Relaxed structures: SrMgPt2Si2

In SrMgPt2Si2, every Pt atom was replaced by Cu, Ag or Au. Each began in the structure of SrMgPt2Si2, and the atoms and the lattice relaxed within its symmetry.

SrMgPt2Si2 (P-3m1), relaxed in PBEsol (our DFT code):
{"group": "P-3m1", "cell": {"a": 4.233, "c": 7.294}, "sites": [["Mg", "1b", 0, 0, 0.5], ["Pt", "2d", "1/3", "2/3", 0.3184], ["Si", "2d", "1/3", "2/3", 0.6899], ["Sr", "1a", 0, 0, 0]]}

SrMgPt2Si2 (P-3m1), relaxed in r2SCAN+SOC (our DFT code):
{"group": "P-3m1", "cell": {"a": 4.229, "c": 7.426}, "sites": [["Mg", "1b", 0, 0, 0.5], ["Pt", "2d", "1/3", "2/3", 0.3182], ["Si", "2d", "1/3", "2/3", 0.6884], ["Sr", "1a", 0, 0, 0]]}

SrMgPt2Si2 (P-3m1), relaxed in TM (VASP):
{"group": "P-3m1", "cell": {"a": 4.244, "c": 7.243}, "sites": [["Mg", "1b", 0, 0, 0.5], ["Pt", "2d", "1/3", "2/3", 0.322], ["Si", "2d", "1/3", "2/3", 0.6902], ["Sr", "1a", 0, 0, 0]]}

SrMgPt2Si2 (P-3m1), relaxed in HSE06 (our DFT code):
{"group": "P-3m1", "cell": {"a": 4.235, "c": 7.41}, "sites": [["Mg", "1b", 0, 0, 0.5], ["Pt", "2d", "1/3", "2/3", 0.3188], ["Si", "2d", "1/3", "2/3", 0.6891], ["Sr", "1a", 0, 0, 0]]}

SrMgPt2Si2 (P-3m1), relaxed in vdW-DF-cx (SIESTA):
{"group": "P-3m1", "cell": {"a": 4.276, "c": 7.267}, "sites": [["Mg", "1b", 0, 0, 0.5], ["Pt", "2d", "1/3", "2/3", 0.3186], ["Si", "2d", "1/3", "2/3", 0.6936], ["Sr", "1a", 0, 0, 0]]}

SrMgCu2Si2 (P-3m1), relaxed in r2SCAN+SOC (our DFT code):
{"group": "P-3m1", "cell": {"a": 4.159, "c": 7.307}, "sites": [["Cu", "2d", "1/3", "2/3", 0.3329], ["Mg", "1b", 0, 0, 0.5], ["Si", "2d", "1/3", "2/3", 0.7025], ["Sr", "1a", 0, 0, 0]]}

SrMgAg2Si2 (P-3m1), relaxed in PBEsol (our DFT code):
{"group": "P-3m1", "cell": {"a": 4.37, "c": 7.314}, "sites": [["Ag", "2d", "1/3", "2/3", 0.3235], ["Mg", "1b", 0, 0, 0.5], ["Si", "2d", "1/3", "2/3", 0.7194], ["Sr", "1a", 0, 0, 0]]}

SrMgAg2Si2 (P-3m1), relaxed in r2SCAN+SOC (our DFT code):
{"group": "P-3m1", "cell": {"a": 4.396, "c": 7.441}, "sites": [["Ag", "2d", "1/3", "2/3", 0.325], ["Mg", "1b", 0, 0, 0.5], ["Si", "2d", "1/3", "2/3", 0.7174], ["Sr", "1a", 0, 0, 0]]}

SrMgAg2Si2 (P-3m1), relaxed in TM (VASP):
{"group": "P-3m1", "cell": {"a": 4.388, "c": 7.256}, "sites": [["Ag", "2d", "1/3", "2/3", 0.3296], ["Mg", "1b", 0, 0, 0.5], ["Si", "2d", "1/3", "2/3", 0.7202], ["Sr", "1a", 0, 0, 0]]}

SrMgAg2Si2 (P-3m1), relaxed in HSE06 (our DFT code):
{"group": "P-3m1", "cell": {"a": 4.423, "c": 7.381}, "sites": [["Ag", "2d", "1/3", "2/3", 0.3254], ["Mg", "1b", 0, 0, 0.5], ["Si", "2d", "1/3", "2/3", 0.7172], ["Sr", "1a", 0, 0, 0]]}

SrMgAg2Si2 (P-3m1), relaxed in vdW-DF-cx (SIESTA):
{"group": "P-3m1", "cell": {"a": 4.422, "c": 7.301}, "sites": [["Ag", "2d", "1/3", "2/3", 0.3244], ["Mg", "1b", 0, 0, 0.5], ["Si", "2d", "1/3", "2/3", 0.7239], ["Sr", "1a", 0, 0, 0]]}

SrMgAu2Si2 (P-3m1), relaxed in PBEsol (our DFT code):
{"group": "P-3m1", "cell": {"a": 4.326, "c": 7.339}, "sites": [["Au", "2d", "1/3", "2/3", 0.3136], ["Mg", "1b", 0, 0, 0.5], ["Si", "2d", "1/3", "2/3", 0.7134], ["Sr", "1a", 0, 0, 0]]}

SrMgAu2Si2 (P-3m1), relaxed in r2SCAN+SOC (our DFT code):
{"group": "P-3m1", "cell": {"a": 4.33, "c": 7.451}, "sites": [["Au", "2d", "1/3", "2/3", 0.3131], ["Mg", "1b", 0, 0, 0.5], ["Si", "2d", "1/3", "2/3", 0.7098], ["Sr", "1a", 0, 0, 0]]}

SrMgAu2Si2 (P-3m1), relaxed in TM (VASP):
{"group": "P-3m1", "cell": {"a": 4.338, "c": 7.269}, "sites": [["Au", "2d", "1/3", "2/3", 0.3181], ["Mg", "1b", 0, 0, 0.5], ["Si", "2d", "1/3", "2/3", 0.7131], ["Sr", "1a", 0, 0, 0]]}

SrMgAu2Si2 (P-3m1), relaxed in HSE06 (our DFT code):
{"group": "P-3m1", "cell": {"a": 4.349, "c": 7.435}, "sites": [["Au", "2d", "1/3", "2/3", 0.3161], ["Mg", "1b", 0, 0, 0.5], ["Si", "2d", "1/3", "2/3", 0.7113], ["Sr", "1a", 0, 0, 0]]}

SrMgCu2Si2 (P-3m1), held on the lattice of SrMgPt2Si2, relaxed in r2SCAN (our DFT code):
{"group": "P-3m1", "cell": {"a": 4.237, "c": 7.416}, "sites": [["Cu", "2d", "1/3", "2/3", 0.3359], ["Mg", "1b", 0, 0, 0.5], ["Si", "2d", "1/3", "2/3", 0.7003], ["Sr", "1a", 0, 0, 0]]}

SrMgCu2Si2 (P-3m1), held on the lattice of SrMgPt2Si2, relaxed in PBEsol (our DFT code):
{"group": "P-3m1", "cell": {"a": 4.233, "c": 7.294}, "sites": [["Cu", "2d", "1/3", "2/3", 0.3334], ["Mg", "1b", 0, 0, 0.5], ["Si", "2d", "1/3", "2/3", 0.7022], ["Sr", "1a", 0, 0, 0]]}

SrMgCu2Si2 (P-3m1), held on the lattice of SrMgPt2Si2, relaxed in r2SCAN+SOC (our DFT code):
{"group": "P-3m1", "cell": {"a": 4.229, "c": 7.426}, "sites": [["Cu", "2d", "1/3", "2/3", 0.3355], ["Mg", "1b", 0, 0, 0.5], ["Si", "2d", "1/3", "2/3", 0.7005], ["Sr", "1a", 0, 0, 0]]}

SrMgCu2Si2 (P-3m1), held on the lattice of SrMgPt2Si2, relaxed in HSE06 (our DFT code):
{"group": "P-3m1", "cell": {"a": 4.235, "c": 7.41}, "sites": [["Cu", "2d", "1/3", "2/3", 0.3334], ["Mg", "1b", 0, 0, 0.5], ["Si", "2d", "1/3", "2/3", 0.7018], ["Sr", "1a", 0, 0, 0]]}
